Relaxed structures: Au

Films of Au with (111) faces were cut to different thicknesses. Each has the bulk's composition, and bare surfaces. The in-plane lattice was held at the bulk's, and all atoms relaxed.

The (111) surface of Au (Fm-3m), 14.1 Å film, relaxed in PBEsol (GPAW):
6
Lattice="2.9015 0 0 -1.4508 2.5128 0 0 0 24.7771" pbc="T T F"
Au 0 1.675 6.468
Au 1.451 0.838 8.856
Au 0 0 11.213
Au 0 1.675 13.564
Au 1.451 0.838 15.921
Au 0 0 18.31

The (111) surface of Au (Fm-3m), 18.8 Å film, relaxed in PBEsol (GPAW):
8
Lattice="2.9015 0 0 -1.4508 2.5128 0 0 0 29.4879" pbc="T T F"
Au 0 1.675 6.467
Au 1.451 0.838 8.854
Au 0 0 11.207
Au 0 1.675 13.564
Au 1.451 0.838 15.924
Au 0 0 18.281
Au 0 1.675 20.634
Au 1.451 0.838 23.021
